Relaxed structures: Pb8SSe3Te4

One point defect at a time was put into Pb8SSe3Te4: Pb vacancy (next to 3 Se and 3 Te); H interstitial. The perfect cell has 32 atoms. Its lattice was held, and the atoms relaxed.

Pb8SSe3Te4 (R-3m), relaxed in LDA (CP2K):
{"group": "R-3m", "cell": {"a": 8.708, "c": 21.287}, "sites": [["Pb", "6c", 0, 0, 0.2443], ["Pb", "18h", 0.0045, 0.5023, 0.2433], ["S", "3b", 0, 0, 0.5], ["Se", "9d", 0, 0.5, 0.5], ["Te", "3a", 0, 0, 0], ["Te", "9e", 0, 0.5, 0]]}

A neutral Pb vacancy (next to 3 Se and 3 Te) in Pb8SSe3Te4 (R-3m), 32-atom cell, relaxed in r2SCAN (our DFT code):
{"group": "R3m", "cell": {"a": 8.953, "c": 43.811}, "sites": [["Pb", "3a", 0, 0, 0.3796], ["Pb", "3a", 0, 0, 0.622], ["Pb", "3a", 0, 0, 0.8721], ["Pb", "9b", 0.0002, 0.5001, 0.3793], ["Pb", "9b", 0.0062, 0.5031, 0.8774], ["Pb", "9b", 0.1678, 0.3356, 0.455], ["Pb", "9b", 0.169, 0.338, 0.955], ["S", "3a", 0, 0, 0.2504], ["S", "3a", 0, 0, 0.7508], ["Se", "9b", 0.0032, 0.5016, 0.2507], ["Se", "9b", 0.173, 0.3461, 0.0831], ["Te", "3a", 0, 0, 0.0008], ["Te", "3a", 0, 0, 0.5005], ["Te", "9b", 0.168, 0.336, 0.3335], ["Te", "9b", 0.169, 0.3379, 0.8332]]}

A neutral Pb vacancy (next to 3 Se and 3 Te) in Pb8SSe3Te4 (R-3m), 32-atom cell, relaxed in PBEsol (our DFT code):
{"group": "R3m", "cell": {"a": 8.834, "c": 43.239}, "sites": [["Pb", "3a", 0, 0, 0.1282], ["Pb", "3a", 0, 0, 0.378], ["Pb", "3a", 0, 0, 0.62], ["Pb", "9b", 0.0031, 0.5015, 0.8779], ["Pb", "9b", 0.0042, 0.5021, 0.3781], ["Pb", "9b", 0.1671, 0.3341, 0.9537], ["Pb", "9b", 0.1699, 0.3399, 0.4555], ["S", "3a", 0, 0, 0.2496], ["S", "3a", 0, 0, 0.7498], ["Se", "9b", 0.0001, 0.5, 0.75], ["Se", "9b", 0.0079, 0.504, 0.2498], ["Te", "3a", 0, 0, 0.4997], ["Te", "3a", 0, 0, 0.9994], ["Te", "9b", 0.0018, 0.5009, 0.9999], ["Te", "9b", 0.009, 0.5045, 0.5009]]}

A neutral Pb vacancy (next to 3 Se and 3 Te) in Pb8SSe3Te4 (R-3m), 32-atom cell, relaxed in LDA (CP2K):
{"group": "R3m", "cell": {"a": 8.708, "c": 42.574}, "sites": [["Pb", "3a", 0, 0, 0.3807], ["Pb", "3a", 0, 0, 0.6221], ["Pb", "3a", 0, 0, 0.8711], ["Pb", "9b", 0.0013, 0.5006, 0.3793], ["Pb", "9b", 0.0053, 0.5027, 0.878], ["Pb", "9b", 0.1684, 0.3368, 0.4553], ["Pb", "9b", 0.1688, 0.3376, 0.955], ["S", "3a", 0, 0, 0.2502], ["S", "3a", 0, 0, 0.7506], ["Se", "9b", 0.1668, 0.3335, 0.5833], ["Se", "9b", 0.1704, 0.3407, 0.0837], ["Te", "3a", 0, 0, 0.0007], ["Te", "3a", 0, 0, 0.5004], ["Te", "9b", 0.167, 0.3341, 0.3336], ["Te", "9b", 0.1719, 0.3437, 0.8324]]}

A neutral H interstitial in Pb8SSe3Te4 (R-3m), 32-atom cell, relaxed in r2SCAN (our DFT code):
33
Lattice="4.4766 -7.7537 0 4.4766 7.7537 0 -4.4766 -2.5846 14.6038" pbc="T T T"
Te 8.83 -0.053 0.081
Pb 4.456 2.59 1.933
Pb 4.447 -5.103 1.991
Pb 6.553 -1.368 2.026
Pb 2.266 -1.325 1.991
S 4.43 -2.594 3.649
Se 6.675 1.285 3.648
Se 4.436 5.164 3.648
Se 2.205 1.291 3.65
Pb 2.299 -3.824 5.294
Pb -0.029 0.001 5.33
Pb 4.458 -0.026 5.31
Pb 2.192 3.9 5.31
Te 0.022 -5.139 7.242
Te 4.456 -5.177 7.304
Te 2.206 -1.28 7.304
Te 6.684 -1.293 7.298
Pb 2.409 1.409 9.137
Pb 2.216 -6.438 9.214
Pb -0.006 -2.589 9.214
Pb 4.453 -2.581 9.223
S 0.106 0.079 10.818
Se 2.212 -3.875 10.949
Se 4.447 -0.006 10.955
Se 2.203 3.881 10.955
H -0.557 -0.304 11.939
Pb -0.012 -5.159 12.655
Pb 2.275 -1.304 12.654
Pb -0.007 2.648 12.654
Pb -2.544 -1.451 12.826
Te 2.2 -6.482 14.591
Te -0.052 -2.582 14.591
Te 2.209 1.293 14.599

A neutral H interstitial in Pb8SSe3Te4 (R-3m), 32-atom cell, relaxed in PBEsol (our DFT code):
33
Lattice="4.417 -7.6505 0 4.417 7.6505 0 -4.417 -2.5502 14.413" pbc="T T T"
Te 8.697 -0.062 0.105
Pb 4.397 2.556 1.918
Pb 4.388 -5.045 1.966
Pb 6.461 -1.353 2.01
Pb 2.227 -1.302 1.966
S 4.374 -2.558 3.612
Se 2.183 1.278 3.6
Se 6.595 1.273 3.597
Se 4.385 5.101 3.597
Pb 2.267 -3.774 5.219
Pb 4.397 -0.032 5.242
Pb 2.156 3.849 5.242
Pb -0.027 0.002 5.266
Te 0.037 -5.062 7.139
Te 4.404 -5.103 7.208
Te 2.185 -1.259 7.208
Te 6.6 -1.272 7.201
Pb 2.376 1.389 9.012
Pb 2.195 -6.358 9.106
Pb -0.006 -2.545 9.106
Pb 4.396 -2.545 9.118
S 0.131 0.093 10.671
Se 2.188 -3.82 10.804
Se 4.4 0 10.81
Se 2.185 3.836 10.81
H -0.645 -0.355 11.724
Pb -0.013 -5.091 12.486
Pb 2.223 -1.275 12.481
Pb -0.007 2.589 12.481
Pb -2.512 -1.433 12.679
Te 2.182 -6.39 14.397
Te -0.041 -2.54 14.397
Te 2.187 1.28 14.408

A neutral H interstitial in Pb8SSe3Te4 (R-3m), 32-atom cell, relaxed in LDA (CP2K):
33
Lattice="4.354 -7.5414 0 4.354 7.5414 0 -4.354 -2.5138 14.1914" pbc="T T T"
Te 6.502 -3.778 0.002
Te 4.319 0.004 0.002
Te 6.509 3.775 0.003
Te 8.567 -0.065 0.094
Pb 4.328 -4.981 1.935
Pb 2.19 -1.277 1.935
Pb 4.34 2.523 1.89
Pb 6.378 -1.328 2.004
S 4.313 -2.52 3.562
Se 2.151 1.259 3.554
Se 6.503 1.257 3.552
Se 4.326 5.029 3.552
Pb 2.245 -3.715 5.137
Pb -0.016 0.008 5.191
Pb 4.342 -0.024 5.158
Pb 2.136 3.797 5.158
Te 0.041 -4.987 7.046
Te 4.346 -5.023 7.102
Te 6.506 -1.254 7.096
Te 2.162 -1.241 7.102
Pb 2.345 1.371 8.871
Pb 2.188 -6.263 8.967
Pb 0.009 -2.49 8.967
Pb 4.348 -2.501 8.997
S 0.143 0.1 10.503
Se 2.156 -3.766 10.643
Se 4.34 -0.002 10.658
Se 2.153 3.785 10.658
H -0.791 -0.439 11.379
Pb -0.008 -5.015 12.287
Pb 2.174 -1.24 12.271
Pb -0.002 2.529 12.271
Pb -2.459 -1.403 12.524
